Relaxed structures: Pt3Al

The amount of Zn in Pt3Al was varied, by putting it in place of one Al atom in cells of 32 and 16 atoms. In each cell the atoms and the lattice relaxed.

Pt3Al (P4/mbm), relaxed in HSEsol:
{"group": "P4/mbm", "cell": {"a": 5.433, "c": 7.767}, "sites": [["Al", "4f", 0, 0.5, 0.2616], ["Pt", "4e", 0, 0, 0.2469], ["Pt", "4g", 0.1952, 0.6952, 0], ["Pt", "4h", 0.2365, 0.2635, 0.5]]}

Zn substituting for Al in Pt3Al (P4/mbm), 12.5% Zn, relaxed in r2SCAN:
32
Lattice="-5.468 5.468 0 -5.4696 -5.4696 0 5.4688 0.0008 7.8904" pbc="T T T"
Pt -7.167 -1.038 0.011
Pt -9.24 1.035 0.011
Pt -2.717 -2.734 1.942
Pt -5.468 0.017 1.942
Pt -0.001 -0.018 1.942
Pt -2.752 2.734 1.942
Zn -5.469 -2.735 2.083
Al -8.203 -0.001 2.086
Al -2.734 0 2.08
Al -5.468 2.734 2.071
Pt -1.434 -4.168 3.949
Pt -1.295 -1.44 3.946
Pt 1.433 -1.301 3.949
Pt -4.174 1.439 3.946
Pt -4.03 -1.296 3.95
Pt -1.439 1.295 3.95
Pt 1.31 1.425 3.964
Pt -1.309 4.044 3.964
Al 0 -2.734 5.815
Al -2.734 0 5.812
Al 2.734 0 5.803
Al 0 2.734 5.795
Pt -2.733 -2.727 5.951
Pt -5.461 0.001 5.951
Pt -0.008 -0.002 5.951
Pt -2.736 2.726 5.951
Pt -1.043 -3.777 7.869
Pt 1.042 -1.692 7.869
Pt 3.766 -1.031 7.887
Pt 1.703 1.032 7.887
Pt -1.031 1.703 7.879
Pt 1.032 3.766 7.879

Zn substituting for Al in Pt3Al (P4/mbm), 12.5% Zn, relaxed in PBEsol:
32
Lattice="-5.4398 5.4398 0 -5.4408 -5.4408 0 5.4403 0.0005 7.8672" pbc="T T T"
Pt -7.108 -1.053 0.008
Pt -9.213 1.052 0.008
Pt -2.707 -2.721 1.94
Pt -5.441 0.013 1.94
Pt 0 -0.014 1.94
Pt -2.734 2.72 1.94
Zn -5.441 -2.721 2.069
Al -8.161 -0.001 2.069
Al -2.72 0 2.066
Al -5.44 2.72 2.058
Pt -1.428 -4.148 3.935
Pt -1.288 -1.432 3.934
Pt -4.008 -1.289 3.938
Pt 1.427 -1.293 3.935
Pt -1.432 1.288 3.938
Pt -4.152 1.432 3.934
Pt 1.3 1.42 3.95
Pt -1.3 4.02 3.95
Al 0 -2.72 5.808
Al -2.72 0 5.802
Al 2.72 0 5.796
Al 0 2.72 5.789
Pt -2.719 -2.715 5.929
Pt -5.435 0.001 5.929
Pt -0.005 -0.002 5.929
Pt -2.722 2.715 5.929
Pt -1.058 -3.778 7.851
Pt 1.058 -1.662 7.851
Pt 3.769 -1.048 7.866
Pt 1.672 1.049 7.866
Pt -1.048 1.672 7.858
Pt 1.048 3.768 7.858

Zn substituting for Al in Pt3Al (P4/mbm), 12.5% Zn, relaxed in HSE06:
32
Lattice="-5.4575 5.4575 0 -5.46 -5.46 0 5.4587 0.0013 7.86" pbc="T T T"
Pt -7.138 -1.052 0.012
Pt -9.238 1.048 0.012
Pt -2.71 -2.729 1.939
Pt -5.457 0.018 1.939
Pt -0.001 -0.02 1.939
Pt -2.748 2.727 1.939
Zn -5.459 -2.731 2.059
Al -8.188 -0.002 2.066
Al -2.729 -0.001 2.059
Al -5.458 2.728 2.051
Pt -1.437 -4.166 3.936
Pt -1.287 -1.443 3.931
Pt -4.017 -1.288 3.936
Pt 1.436 -1.293 3.936
Pt -1.442 1.287 3.936
Pt -4.172 1.442 3.931
Pt 1.305 1.425 3.951
Pt -1.303 4.033 3.951
Al -0.001 -2.729 5.806
Al -2.729 -0.001 5.805
Al 2.729 0.001 5.795
Al 0.001 2.729 5.786
Pt -2.729 -2.72 5.924
Pt -5.448 -0.001 5.924
Pt -0.01 -0.001 5.924
Pt -2.729 2.718 5.924
Pt -1.061 -3.789 7.831
Pt 1.059 -1.669 7.831
Pt -1.044 1.684 7.849
Pt 1.046 3.774 7.849
Pt 3.776 -1.046 7.856
Pt 1.683 1.047 7.856

Zn substituting for Al in Pt3Al (P4/mbm), 12.5% Zn, relaxed in HSEsol:
32
Lattice="-5.4187 5.4187 0 -5.4203 -5.4203 0 5.4195 0.0008 7.8064" pbc="T T T"
Pt -7.077 -1.053 0.011
Pt -9.181 1.051 0.011
Pt -2.694 -2.709 1.926
Pt -5.419 0.015 1.926
Pt -0.001 -0.016 1.926
Pt -2.725 2.709 1.926
Zn -5.42 -2.711 2.043
Al -8.129 -0.001 2.048
Al -2.71 0 2.042
Al -5.419 2.709 2.035
Pt -1.424 -4.133 3.908
Pt -1.281 -1.429 3.904
Pt -3.991 -1.282 3.908
Pt 1.423 -1.286 3.908
Pt -1.428 1.281 3.908
Pt -4.138 1.428 3.904
Pt 1.296 1.414 3.921
Pt -1.295 4.005 3.921
Al 0 -2.71 5.77
Al -2.71 0 5.767
Al 2.71 0 5.759
Al 0 2.71 5.75
Pt -2.71 -2.702 5.882
Pt -5.411 -0.001 5.882
Pt -0.008 0 5.882
Pt -2.71 2.701 5.882
Pt -1.061 -3.77 7.782
Pt 1.06 -1.65 7.782
Pt 3.758 -1.048 7.804
Pt 1.662 1.049 7.804
Pt -1.046 1.663 7.797
Pt 1.047 3.757 7.797

Zn substituting for Al in Pt3Al (P4/mbm), 25% Zn, relaxed in r2SCAN:
16
Lattice="5.4728 0.0006 0 0.0006 5.4728 0 0 0 7.883" pbc="T T T"
Pt 1.708 1.029 0.008
Pt 3.766 4.444 0.008
Pt 0 0 1.941
Pt 2.737 2.737 1.941
Al 2.736 0 2.096
Zn 0 2.736 2.082
Pt 4.058 1.322 3.954
Pt 1.33 1.407 3.956
Pt 4.144 4.067 3.956
Pt 1.415 4.151 3.954
Al 2.736 0 5.787
Al 0 2.736 5.782
Pt 0 0 5.947
Pt 2.737 2.737 5.947
Pt 4.439 1.703 7.851
Pt 1.034 3.77 7.851

Zn substituting for Al in Pt3Al (P4/mbm), 25% Zn, relaxed in PBEsol:
16
Lattice="5.4453 0.0001 0 0.0001 5.4453 0 0 0 7.8536" pbc="T T T"
Pt 1.673 1.05 0.005
Pt 3.772 4.396 0.005
Pt 0 0 1.937
Pt 2.723 2.723 1.937
Al 2.723 0 2.074
Zn 0 2.723 2.065
Pt 4.035 1.312 3.935
Pt 1.319 1.404 3.941
Pt 4.127 4.041 3.941
Pt 1.41 4.133 3.935
Al 2.723 0 5.777
Al 0 2.723 5.778
Pt 0 0 5.921
Pt 2.723 2.723 5.921
Pt 4.391 1.669 7.829
Pt 1.054 3.777 7.829

Zn substituting for Al in Pt3Al (P4/mbm), 25% Zn, relaxed in HSE06:
16
Lattice="5.4655 -0.002 0 -0.002 5.4655 0 0 0 7.8466" pbc="T T T"
Pt 1.681 1.051 0.012
Pt 3.782 4.413 0.012
Pt 0 0 1.937
Pt 2.732 2.732 1.937
Al 2.733 -0.001 2.069
Zn -0.001 2.733 2.053
Pt 4.044 1.31 3.942
Pt 1.322 1.41 3.937
Pt 4.141 4.054 3.937
Pt 1.419 4.153 3.942
Al 2.733 -0.001 5.785
Al -0.001 2.733 5.771
Pt 0 0 5.915
Pt 2.732 2.732 5.915
Pt 4.406 1.672 7.805
Pt 1.057 3.791 7.805

Zn substituting for Al in Pt3Al (P4/mbm), 25% Zn, relaxed in HSEsol:
16
Lattice="5.4248 0.0009 0 0.0009 5.4248 0 0 0 7.7918" pbc="T T T"
Pt 1.655 1.058 0.011
Pt 3.77 4.368 0.011
Pt 0 0 1.924
Pt 2.713 2.713 1.924
Al 2.712 0 2.048
Zn 0 2.712 2.033
Pt 4.014 1.302 3.91
Pt 1.31 1.403 3.908
Pt 4.116 4.023 3.908
Pt 1.412 4.124 3.91
Al 2.712 0 5.748
Al 0 2.712 5.741
Pt 0 0 5.872
Pt 2.713 2.713 5.872
Pt 4.361 1.649 7.758
Pt 1.065 3.777 7.758
